Relaxed structures: HfSn4S3Se7

In HfSn4S3Se7, one Sn atom in 12 (site 3 of 4) was replaced by Al, Fe or Bi. All runs used one cell of 45 atoms, in which the atoms and the lattice relaxed.

HfSn4S3Se7 (P3m1), relaxed in r2SCAN+rVV10:
{"group": "P3m1", "cell": {"a": 3.762, "c": 30.722}, "sites": [["Hf", "1a", 0, 0, 0.3987], ["S", "1b", "1/3", "2/3", 0.5473], ["S", "1c", "2/3", "1/3", 0.0525], ["S", "1c", "2/3", "1/3", 0.2501], ["Se", "1b", "1/3", "2/3", 0.1516], ["Se", "1b", "1/3", "2/3", 0.3482], ["Se", "1b", "1/3", "2/3", 0.7479], ["Se", "1b", "1/3", "2/3", 0.9539], ["Se", "1c", "2/3", "1/3", 0.4494], ["Se", "1c", "2/3", "1/3", 0.6459], ["Se", "1c", "2/3", "1/3", 0.8518], ["Sn", "1a", 0, 0, 0.0057], ["Sn", "1a", 0, 0, 0.2033], ["Sn", "1a", 0, 0, 0.5941], ["Sn", "1a", 0, 0, 0.7998]]}

Al substituting for Sn (site 3 of 4) in HfSn4S3Se7 (P3m1), 1 in 12, relaxed in r2SCAN+rVV10:
{"group": "P31m", "cell": {"a": 6.486, "c": 30.442}, "sites": [["Al", "1a", 0, 0, 0.5903], ["Hf", "1a", 0, 0, 0.4021], ["Hf", "2b", "1/3", "2/3", 0.4021], ["S", "3c", 0, 0.3333, 0.0523], ["S", "3c", 0, 0.3333, 0.2526], ["S", "3c", 0, 0.6786, 0.5477], ["Se", "3c", 0, 0.3171, 0.6439], ["Se", "3c", 0, 0.333, 0.8495], ["Se", "3c", 0, 0.3333, 0.4532], ["Se", "3c", 0, 0.6663, 0.7441], ["Se", "3c", 0, 0.6666, 0.3508], ["Se", "3c", 0, 0.6666, 0.9524], ["Se", "3c", 0, 0.6667, 0.1528], ["Sn", "1a", 0, 0, 0.0047], ["Sn", "1a", 0, 0, 0.2051], ["Sn", "1a", 0, 0, 0.7965], ["Sn", "2b", "1/3", "2/3", 0.0048], ["Sn", "2b", "1/3", "2/3", 0.2051], ["Sn", "2b", "1/3", "2/3", 0.5928], ["Sn", "2b", "1/3", "2/3", 0.7967]]}

Al substituting for Sn (site 3 of 4) in HfSn4S3Se7 (P3m1), 1 in 12, relaxed in rVV10:
{"group": "P31m", "cell": {"a": 6.643, "c": 29.712}, "sites": [["Al", "1a", 0, 0, 0.5926], ["Hf", "1a", 0, 0, 0.4022], ["Hf", "2b", "1/3", "2/3", 0.4022], ["S", "3c", 0, 0.3333, 0.2536], ["S", "3c", 0, 0.3333, 0.0541], ["S", "3c", 0, 0.6818, 0.5489], ["Se", "3c", 0, 0.3153, 0.6478], ["Se", "3c", 0, 0.3332, 0.8512], ["Se", "3c", 0, 0.3332, 0.4549], ["Se", "3c", 0, 0.6664, 0.7404], ["Se", "3c", 0, 0.6666, 0.3494], ["Se", "3c", 0, 0.6666, 0.1492], ["Se", "3c", 0, 0.6667, 0.9496], ["Sn", "1a", 0, 0, 0.0044], ["Sn", "1a", 0, 0, 0.204], ["Sn", "1a", 0, 0, 0.7955], ["Sn", "2b", "1/3", "2/3", 0.0044], ["Sn", "2b", "1/3", "2/3", 0.204], ["Sn", "2b", "1/3", "2/3", 0.5959], ["Sn", "2b", "1/3", "2/3", 0.7956]]}

Fe substituting for Sn (site 3 of 4) in HfSn4S3Se7 (P3m1), 1 in 12, spin-polarized, relaxed in r2SCAN+rVV10:
{"group": "P31m", "cell": {"a": 6.486, "c": 30.506}, "sites": [["Fe", "1a", 0, 0, 0.5933], ["Hf", "1a", 0, 0, 0.4023], ["Hf", "2b", "1/3", "2/3", 0.4021], ["S", "3c", 0, 0.3333, 0.0519], ["S", "3c", 0, 0.3334, 0.252], ["S", "3c", 0, 0.6973, 0.551], ["Se", "3c", 0, 0.3022, 0.6422], ["Se", "3c", 0, 0.3315, 0.849], ["Se", "3c", 0, 0.334, 0.4534], ["Se", "3c", 0, 0.6642, 0.7439], ["Se", "3c", 0, 0.6666, 0.9522], ["Se", "3c", 0, 0.6667, 0.1524], ["Se", "3c", 0, 0.6671, 0.3509], ["Sn", "1a", 0, 0, 0.0045], ["Sn", "1a", 0, 0, 0.2046], ["Sn", "1a", 0, 0, 0.7957], ["Sn", "2b", "1/3", "2/3", 0.0045], ["Sn", "2b", "1/3", "2/3", 0.2046], ["Sn", "2b", "1/3", "2/3", 0.5934], ["Sn", "2b", "1/3", "2/3", 0.7967]]}

Fe substituting for Sn (site 3 of 4) in HfSn4S3Se7 (P3m1), 1 in 12, spin-polarized, relaxed in rVV10 (doubtful):
{"group": "P31m", "cell": {"a": 6.638, "c": 29.716}, "sites": [["Fe", "1a", 0, 0, 0.5921], ["Hf", "1a", 0, 0, 0.4033], ["Hf", "2b", "1/3", "2/3", 0.4034], ["S", "3c", 0, 0.3331, 0.0541], ["S", "3c", 0, 0.3333, 0.254], ["S", "3c", 0, 0.7035, 0.5507], ["Se", "3c", 0, 0.2969, 0.6443], ["Se", "3c", 0, 0.329, 0.8503], ["Se", "3c", 0, 0.3336, 0.4562], ["Se", "3c", 0, 0.6612, 0.7396], ["Se", "3c", 0, 0.6664, 0.9495], ["Se", "3c", 0, 0.6666, 0.1496], ["Se", "3c", 0, 0.6668, 0.3506], ["Sn", "1a", 0, 0, 0.0044], ["Sn", "1a", 0, 0, 0.2044], ["Sn", "1a", 0, 0, 0.7933], ["Sn", "2b", "1/3", "2/3", 0.0044], ["Sn", "2b", "1/3", "2/3", 0.2044], ["Sn", "2b", "1/3", "2/3", 0.5947], ["Sn", "2b", "1/3", "2/3", 0.7958]]}

Bi substituting for Sn (site 3 of 4) in HfSn4S3Se7 (P3m1), 1 in 12, relaxed in r2SCAN+rVV10:
{"group": "P31m", "cell": {"a": 6.537, "c": 30.78}, "sites": [["Bi", "1a", 0, 0, 0.5948], ["Hf", "1a", 0, 0, 0.3976], ["Hf", "2b", "1/3", "2/3", 0.3977], ["S", "3c", 0, 0.3333, 0.2492], ["S", "3c", 0, 0.3333, 0.0524], ["S", "3c", 0, 0.6415, 0.5465], ["Se", "3c", 0, 0.333, 0.448], ["Se", "3c", 0, 0.3337, 0.8528], ["Se", "3c", 0, 0.3485, 0.6481], ["Se", "3c", 0, 0.6665, 0.3472], ["Se", "3c", 0, 0.6667, 0.1511], ["Se", "3c", 0, 0.6667, 0.9542], ["Se", "3c", 0, 0.667, 0.7492], ["Sn", "1a", 0, 0, 0.0057], ["Sn", "1a", 0, 0, 0.2025], ["Sn", "1a", 0, 0, 0.801], ["Sn", "2b", "1/3", "2/3", 0.0057], ["Sn", "2b", "1/3", "2/3", 0.2025], ["Sn", "2b", "1/3", "2/3", 0.5947], ["Sn", "2b", "1/3", "2/3", 0.8009]]}

Bi substituting for Sn (site 3 of 4) in HfSn4S3Se7 (P3m1), 1 in 12, relaxed in rVV10:
{"group": "P31m", "cell": {"a": 6.689, "c": 30.077}, "sites": [["Bi", "1a", 0, 0, 0.5947], ["Hf", "1a", 0, 0, 0.3972], ["Hf", "2b", "1/3", "2/3", 0.3972], ["S", "3c", 0, 0.3334, 0.0549], ["S", "3c", 0, 0.3334, 0.2505], ["S", "3c", 0, 0.6378, 0.5453], ["Se", "3c", 0, 0.3328, 0.4488], ["Se", "3c", 0, 0.3339, 0.8554], ["Se", "3c", 0, 0.3451, 0.6515], ["Se", "3c", 0, 0.6664, 0.3453], ["Se", "3c", 0, 0.6666, 0.9522], ["Se", "3c", 0, 0.6666, 0.148], ["Se", "3c", 0, 0.6669, 0.7466], ["Sn", "1a", 0, 0, 0.0061], ["Sn", "1a", 0, 0, 0.2018], ["Sn", "1a", 0, 0, 0.8011], ["Sn", "2b", "1/3", "2/3", 0.0061], ["Sn", "2b", "1/3", "2/3", 0.2018], ["Sn", "2b", "1/3", "2/3", 0.5958], ["Sn", "2b", "1/3", "2/3", 0.8009]]}
